Relaxed structures: Ge3Si

Films of Ge3Si with (010) faces were cut to different thicknesses. Hydrogen caps every broken bond. Indices refer to the conventional cell of the ordered crystal (Pmc21). On the hexagonal axes of the simpler crystal in which Si and Ge aren't told apart, (010) is of the type {10-10}. The in-plane lattice was held at the bulk's, and all atoms relaxed.

Ge3Si (Pmc21), relaxed in HSE06 (VASP):
{"group": "Pmc2_1", "cell": {"a": 3.956, "b": 6.843, "c": 6.524}, "sites": [["Ge", "2a", 0, 0.3377, 0.5669], ["Ge", "2b", 0.5, 0.1681, 0.437], ["Ge", "2b", 0.5, 0.1712, 0.0587], ["Si", "2a", 0, 0.3344, 0.9374]]}

Ge3Si (Pmc21), relaxed in PBEsol (GPAW):
{"group": "Pmc2_1", "cell": {"a": 3.959, "b": 6.849, "c": 6.53}, "sites": [["Ge", "2a", 0, 0.3377, 0.567], ["Ge", "2b", 0.5, 0.1679, 0.4368], ["Ge", "2b", 0.5, 0.1709, 0.0588], ["Si", "2a", 0, 0.3344, 0.9374]]}

The (010) surface of Ge3Si (Pmc21), 6.9 Å film, hydrogen-capped, relaxed in HSE06 (VASP):
12
Lattice="6.5196 0 0 0 3.9534 0 0 0 20.5007" pbc="T T F"
H 3.331 1.977 6.562
H 6.426 1.977 6.564
Ge 0.389 1.977 8.024
Ge 2.838 1.977 8.019
Ge 3.697 0 9.148
Si 6.108 0 9.118
Ge 0.438 0 11.353
Si 2.848 0 11.383
Ge 3.649 1.977 12.476
Ge 6.098 1.977 12.482
H 0.071 1.977 13.939
H 3.166 1.977 13.937

The (010) surface of Ge3Si (Pmc21), 6.9 Å film, hydrogen-capped, relaxed in PBEsol (GPAW):
12
Lattice="6.5296 0 0 0 3.959 0 0 0 20.5007" pbc="T T F"
H 3.349 1.979 6.542
H 6.425 1.979 6.538
Ge 0.39 1.979 8.023
Ge 2.841 1.979 8.021
Ge 3.703 0 9.148
Si 6.117 0 9.116
Ge 0.438 0 11.352
Si 2.852 0 11.385
Ge 3.655 1.979 12.478
Ge 6.106 1.979 12.479
H 0.084 1.979 13.959
H 3.16 1.979 13.962

The (010) surface of Ge3Si (Pmc21), 6.9 Å film, hydrogen-capped, relaxed in r2SCAN (VASP):
12
Lattice="6.5241 0 0 0 3.951 0 0 0 20.5007" pbc="T T F"
H 3.329 1.975 6.565
H 6.434 1.975 6.567
Ge 0.392 1.975 8.029
Ge 2.839 1.975 8.023
Ge 3.701 0 9.149
Si 6.111 0 9.119
Ge 0.439 0 11.352
Si 2.849 0 11.382
Ge 3.654 1.975 12.472
Ge 6.101 1.975 12.477
H 0.067 1.975 13.936
H 3.172 1.975 13.933

The (010) surface of Ge3Si (Pmc21), 13.7 Å film, hydrogen-capped, relaxed in HSE06 (VASP):
20
Lattice="6.5196 0 0 0 3.9534 0 0 0 27.3509" pbc="T T F"
H 3.329 1.977 6.559
H 6.424 1.977 6.566
Ge 0.39 1.977 8.027
Ge 2.839 1.977 8.018
Ge 3.698 0 9.147
Si 6.108 0 9.121
Ge 0.437 0 11.36
Si 2.853 0 11.387
Ge 3.642 1.977 12.506
Ge 6.11 1.977 12.523
Ge 0.382 1.977 14.845
Ge 2.85 1.977 14.828
Ge 3.696 0 15.991
Si 6.113 0 15.964
Ge 0.438 0 18.203
Si 2.848 0 18.23
Ge 3.65 1.977 19.324
Ge 6.099 1.977 19.333
H 0.069 1.977 20.792
H 3.165 1.977 20.785

The (010) surface of Ge3Si (Pmc21), 13.7 Å film, hydrogen-capped, relaxed in PBEsol (GPAW):
20
Lattice="6.5296 0 0 0 3.959 0 0 0 27.3509" pbc="T T F"
H 3.346 1.979 6.538
H 6.422 1.979 6.544
Ge 0.391 1.979 8.028
Ge 2.842 1.979 8.02
Ge 3.704 0 9.148
Si 6.117 0 9.122
Ge 0.438 0 11.364
Si 2.857 0 11.389
Ge 3.649 1.979 12.507
Ge 6.117 1.979 12.524
Ge 0.384 1.979 14.844
Ge 2.852 1.979 14.827
Ge 3.702 0 15.987
Si 6.121 0 15.962
Ge 0.439 0 18.203
Si 2.853 0 18.229
Ge 3.656 1.979 19.323
Ge 6.107 1.979 19.331
H 0.082 1.979 20.813
H 3.158 1.979 20.807

The (010) surface of Ge3Si (Pmc21), 13.7 Å film, hydrogen-capped, relaxed in r2SCAN (VASP):
20
Lattice="6.5241 0 0 0 3.951 0 0 0 27.3509" pbc="T T F"
H 3.325 1.975 6.572
H 6.435 1.975 6.581
Ge 0.394 1.975 8.043
Ge 2.84 1.975 8.033
Si 6.111 0 9.131
Ge 3.703 0 9.157
Ge 0.437 0 11.368
Si 2.853 0 11.392
Ge 3.646 1.975 12.508
Ge 6.111 1.975 12.528
Ge 0.383 1.975 14.843
Ge 2.849 1.975 14.823
Ge 3.699 0 15.983
Si 6.115 0 15.959
Ge 0.441 0 18.194
Si 2.849 0 18.22
Ge 3.656 1.975 19.308
Ge 6.102 1.975 19.318
H 0.063 1.975 20.779
H 3.173 1.975 20.77

The (010) surface of Ge3Si (Pmc21), 20.6 Å film, hydrogen-capped, relaxed in HSE06 (VASP):
28
Lattice="6.5196 0 0 0 3.9534 0 0 0 34.2012" pbc="T T F"
H 3.327 1.977 6.569
H 6.423 1.977 6.579
Ge 0.39 1.977 8.039
Ge 2.839 1.977 8.028
Si 6.108 0 9.133
Ge 3.698 0 9.158
Ge 0.437 0 11.372
Si 2.853 0 11.396
Ge 3.642 1.977 12.513
Ge 6.109 1.977 12.533
Ge 2.85 1.977 14.832
Ge 0.383 1.977 14.853
Ge 3.698 0 15.992
Si 6.112 0 15.968
Ge 0.438 0 18.209
Si 2.853 0 18.233
Ge 3.643 1.977 19.348
Ge 6.11 1.977 19.369
Ge 0.382 1.977 21.688
Ge 2.849 1.977 21.668
Ge 3.696 0 22.829
Si 6.113 0 22.805
Ge 0.438 0 25.043
Si 2.848 0 25.068
Ge 3.65 1.977 26.162
Ge 6.098 1.977 26.173
H 0.067 1.977 27.632
H 3.163 1.977 27.622

The (010) surface of Ge3Si (Pmc21), 20.6 Å film, hydrogen-capped, relaxed in PBEsol (GPAW):
28
Lattice="6.5296 0 0 0 3.959 0 0 0 34.2012" pbc="T T F"
H 3.345 1.979 6.538
H 6.421 1.979 6.546
Ge 0.391 1.979 8.029
Ge 2.842 1.979 8.02
Ge 3.704 0 9.148
Si 6.117 0 9.124
Ge 0.437 0 11.366
Si 2.857 0 11.389
Ge 3.649 1.979 12.508
Ge 6.117 1.979 12.527
Ge 0.385 1.979 14.847
Ge 2.853 1.979 14.828
Ge 3.703 0 15.989
Si 6.121 0 15.966
Ge 0.438 0 18.212
Si 2.856 0 18.235
Ge 3.649 1.979 19.354
Ge 6.118 1.979 19.373
Ge 0.384 1.979 21.693
Ge 2.852 1.979 21.675
Ge 3.702 0 22.835
Si 6.122 0 22.812
Ge 0.439 0 25.053
Si 2.853 0 25.078
Ge 3.656 1.979 26.172
Ge 6.107 1.979 26.181
H 0.081 1.979 27.663
H 3.157 1.979 27.655

The (010) surface of Ge3Si (Pmc21), 20.6 Å film, hydrogen-capped, relaxed in r2SCAN (VASP):
28
Lattice="6.5241 0 0 0 3.951 0 0 0 34.2012" pbc="T T F"
H 3.326 1.975 6.582
H 6.435 1.975 6.591
Ge 2.841 1.975 8.042
Ge 0.395 1.975 8.052
Si 6.112 0 9.142
Ge 3.704 0 9.167
Ge 0.438 0 11.379
Si 2.853 0 11.402
Ge 3.645 1.975 12.518
Ge 6.111 1.975 12.539
Ge 2.848 1.975 14.833
Ge 0.383 1.975 14.855
Ge 3.698 0 15.992
Si 6.112 0 15.969
Ge 0.436 0 18.209
Si 2.85 0 18.232
Ge 3.645 1.975 19.346
Ge 6.11 1.975 19.368
Ge 0.383 1.975 21.683
Ge 2.849 1.975 21.662
Ge 3.7 0 22.822
Si 6.115 0 22.799
Ge 0.442 0 25.034
Si 2.85 0 25.06
Ge 3.657 1.975 26.149
Ge 6.103 1.975 26.159
H 0.064 1.975 27.619
H 3.173 1.975 27.61
